Relaxed structures: HfNb2Se6

In a sheet of HfNb2Se6, one Nb atom in 6 was replaced by Sb or Ta. All runs used one cell of 27 atoms, in which the atoms and the in-plane lattice relaxed.

A sheet of HfNb2Se6, relaxed in r2SCAN:
27
Lattice="2.0308 -10.6057 0 8.1953 7.0666 0 0 0 16.4375" pbc="T T F"
Se 5.423 -6.291 6.549
Se 4.746 -2.756 6.549
Se 4.069 0.779 6.549
Se 2.77 -8.632 6.628
Se 2.093 -5.097 6.628
Se 1.416 -1.561 6.628
Se 8.097 -3.947 6.657
Se 7.42 -0.412 6.657
Se 6.743 3.124 6.657
Hf 1.354 -7.07 8.219
Nb 7.347 -5.923 8.222
Nb 4.233 -4.687 8.216
Hf 0.677 -3.535 8.219
Nb 6.671 -2.388 8.222
Nb 3.556 -1.152 8.216
Hf 0 0 8.219
Nb 5.994 1.148 8.222
Nb 2.879 2.384 8.216
Se 3.483 -6.663 9.781
Se 2.806 -3.128 9.781
Se 8.81 -1.978 9.81
Se 2.129 0.408 9.781
Se 8.133 1.557 9.81
Se 7.456 5.093 9.81
Se 6.157 -4.318 9.889
Se 5.48 -0.783 9.889
Se 4.803 2.752 9.889

A sheet of HfNb2Se6, relaxed in PBEsol:
27
Lattice="1.9757 -10.3177 0 7.9966 6.8792 0 0 0 16.4375" pbc="T T F"
Se 5.291 -6.117 6.523
Se 4.633 -2.678 6.523
Se 3.974 0.761 6.523
Se 2.704 -8.396 6.588
Se 2.045 -4.956 6.588
Se 7.905 -3.834 6.615
Se 1.386 -1.517 6.588
Se 7.246 -0.395 6.615
Se 6.587 3.044 6.615
Hf 1.317 -6.878 8.219
Nb 7.181 -5.756 8.221
Nb 4.109 -4.561 8.217
Hf 0.659 -3.439 8.219
Nb 6.522 -2.316 8.221
Nb 3.45 -1.122 8.217
Hf 0 0 8.219
Nb 5.864 1.123 8.221
Nb 2.792 2.317 8.217
Se 3.385 -6.482 9.823
Se 2.726 -3.043 9.823
Se 8.586 -1.921 9.849
Se 2.068 0.396 9.823
Se 7.927 1.518 9.849
Se 7.269 4.957 9.849
Se 5.998 -4.199 9.914
Se 5.34 -0.76 9.914
Se 4.681 2.679 9.914

Sb substituting for Nb in a sheet of HfNb2Se6, 1 in 6, relaxed in r2SCAN:
27
Lattice="2.0694 -10.8073 0 8.3496 7.2006 0 0 0 16.4375" pbc="T T F"
Se 4.932 -2.79 6.503
Se 2.709 -8.818 6.594
Se 2.165 -5.157 6.64
Se 8.283 -3.969 6.586
Se 1.486 -1.613 6.64
Se 7.61 -0.456 6.586
Se 5.567 -6.262 6.724
Se 4.239 0.671 6.724
Se 6.834 3.176 6.71
Hf 8.937 3.578 8.127
Nb 7.552 -5.755 8.227
Nb 4.194 -4.552 8.245
Hf 10.416 -3.604 8.19
Nb 6.841 -2.425 8.204
Nb 3.595 -1.425 8.245
Hf 9.727 -0.008 8.19
Nb 6.271 0.933 8.227
Sb 2.82 2.407 8.345
Se 5.031 2.831 9.724
Se 3.447 -6.649 9.775
Se 8.989 -2.013 9.762
Se 2.127 0.247 9.775
Se 8.316 1.582 9.768
Se 7.622 5.204 9.768
Se 6.227 -4.363 9.884
Se 2.726 -3.213 9.861
Se 5.554 -0.85 9.884

Sb substituting for Nb in a sheet of HfNb2Se6, 1 in 6, relaxed in PBEsol:
27
Lattice="2.0321 -10.6125 0 8.1481 7.0611 0 0 0 16.4375" pbc="T T F"
Se 2.643 -8.662 6.55
Se 4.819 -2.744 6.47
Se 2.14 -5.07 6.606
Se 8.074 -3.908 6.555
Se 1.47 -1.573 6.606
Se 7.414 -0.461 6.555
Se 5.433 -6.175 6.722
Se 4.122 0.671 6.722
Se 6.651 3.107 6.698
Hf 8.735 3.506 8.113
Nb 7.388 -5.636 8.247
Nb 4.121 -4.468 8.24
Hf 10.163 -3.551 8.172
Nb 6.683 -2.388 8.198
Nb 3.534 -1.4 8.24
Hf 9.487 -0.021 8.172
Nb 6.138 0.892 8.247
Sb 2.733 2.357 8.37
Se 4.923 2.776 9.748
Se 3.35 -6.495 9.8
Se 8.795 -1.983 9.782
Se 2.069 0.198 9.8
Se 8.13 1.559 9.787
Se 7.453 5.092 9.787
Se 6.095 -4.273 9.923
Se 2.67 -3.156 9.874
Se 5.44 -0.853 9.923

Ta substituting for Nb in a sheet of HfNb2Se6, 1 in 6, relaxed in r2SCAN (doubtful: the cells may differ in a second way, such as a distortion that only some of them made, so their differences needn't come from the stated change):
27
Lattice="2.0411 -10.6595 0 8.227 7.1005 0 0 0 16.4375" pbc="T T F"
Se 4.737 -2.776 6.353
Se 2.137 -5.116 6.636
Se 8.141 -3.906 6.559
Se 1.457 -1.562 6.636
Se 7.483 -0.469 6.559
Se 2.814 -8.67 6.657
Se 5.442 -6.359 6.72
Se 4.068 0.813 6.72
Se 6.69 3.123 6.721
Hf 8.823 3.531 8.088
Hf 1.416 -7.123 8.226
Nb 7.399 -5.602 8.174
Nb 4.286 -4.474 8.209
Nb 6.512 -2.437 8.197
Nb 3.69 -1.365 8.209
Hf 0.045 0.036 8.226
Nb 6.167 0.833 8.174
Ta 2.883 2.394 8.45
Se 8.822 -1.994 9.743
Se 3.476 -6.648 9.794
Se 2.754 -3.156 9.782
Se 2.135 0.356 9.794
Se 8.139 1.542 9.754
Se 4.852 2.771 9.797
Se 7.452 5.127 9.754
Se 6.168 -4.32 9.987
Se 5.497 -0.813 9.987

Ta substituting for Nb in a sheet of HfNb2Se6, 1 in 6, relaxed in PBEsol (doubtful: the cells may differ in a second way, such as a distortion that only some of them made, so their differences needn't come from the stated change):
27
Lattice="1.9865 -10.374 0 8.0113 6.9112 0 0 0 16.4375" pbc="T T F"
Se 4.646 -2.695 6.42
Se 7.937 -3.808 6.546
Se 7.293 -0.445 6.546
Se 2.734 -8.438 6.604
Se 5.303 -6.158 6.613
Se 2.078 -4.969 6.607
Se 1.42 -1.531 6.607
Se 3.977 0.766 6.613
Se 6.534 3.044 6.689
Hf 2.001 -10.356 8.215
Hf 1.344 -6.927 8.215
Nb 7.181 -5.509 8.203
Nb 4.136 -4.434 8.227
Nb 6.455 -2.349 8.214
Nb 3.53 -1.268 8.227
Nb 5.963 0.856 8.203
Hf 8.595 3.438 8.154
Ta 2.793 2.327 8.31
Se 3.39 -6.489 9.808
Se 2.691 -3.069 9.837
Se 8.606 -1.937 9.82
Se 2.078 0.366 9.808
Se 7.935 1.497 9.821
Se 4.733 2.699 9.776
Se 7.264 4.998 9.821
Se 5.992 -4.186 10.001
Se 5.346 -0.813 10.001
